Monoclinic CrMnSe4 from first principles

CrMnSe4 was modelled from TiMnSe4 (C2/m) by replacing Ti by Cr.

How was it computed?
r2SCAN+rVV10: meta-GGA DFT, gave the structure
HSE06: hybrid DFT, at the r2SCAN+rVV10 geometry
rVV10: plane-wave DFT, relaxed for itself

Computing times, on virtual CPUs of a shared AMD EPYC server
Method | k-points | One run
r2SCAN+rVV10 | 11×7×11 | 2.6 min on 2 CPUs
rVV10 | 11×7×11 | 81 s on 2 CPUs
r2SCAN | 11×7×11 | 1.7 min on 2 CPUs
HSE06 | 9×6×9 | 71 s on 16 CPUs
PBEsol+DMFT (w2dynamics) | 10×6×10 | not given
One run is the wall time to compute the 6-atom cell from scratch, at fixed geometry with those k-points, plus any analysis of its bands, orbitals and charges, which differs between methods. DMFT's k-points and times are for primitive cells, which can have fewer atoms, and one run covers its bands and all the iterations of its loop.

r2SCAN+rVV10 tends to overstate a metal's moments. The formation energy's elemental references include antiferromagnetic fcc Mn. HSE06 tends to make a metal's bands too wide and its moments too large, so a GGA is often nearer to measurement. The density of states is a broadened average over interpolated bands, and can be 20% or more from the value at the Fermi level itself. Bulk CrMnSe4 was computed with parallel spins. At its relaxed geometry under rVV10, the lower of two antiparallel starts ends about 30 meV per magnetic atom higher, and no other order was tried.

What does the calculation predict?
Property | r2SCAN+rVV10 | HSE06 | rVV10
Formation energy (eV/atom) | −0.697 | n/a | −0.441
Spin moment per atom (μB) | 0.88 | 0.88 | 0.87
Volume per atom (Å³) | 20.56 | n/a | 21.04
Bulk modulus (GPa) | 44 | n/a | 45
Density of states at E_F (states/eV per atom) | 0.33 | 0.25 | 0.39
Shear modulus (GPa) | 21 | n/a | 20

It has no band gap in r2SCAN+rVV10. It has none in HSE06 either. Dynamical mean-field theory (PBEsol+DMFT in w2dynamics; U = 4.5 eV and J = 0.7 eV on Cr d; U = 6 eV and J = 0.76 eV on Mn d; a static U of 3 eV on Se p) describes the paramagnet at 600 K. Such results depend on U and J, and some true Mott insulators stay metals. The paramagnet is a bad metal, in which d electrons of Cr and Mn scatter too strongly to form quasiparticles, so it has no mass enhancement. It has unscreened d moments of up to 3.1 μB.

What is known of its stability?
At 0 K, rVV10 finds no imaginary vibration at the zone centre.

Where are the atoms?
The crystal is monoclinic (C2/m). Its primitive cell in POSCAR format:
CrMnSe4
1.0
0 3.5449 0
-2.4632 0 5.6289
6.4185 -1.7725 -0.5396
Cr Mn Se
1 1 4
Direct
0.5 0.5 0
0 0 0
0.1245 0.4553 0.249
0.8755 0.5447 0.751
0.3761 0.0408 0.7522
0.6239 0.9592 0.2478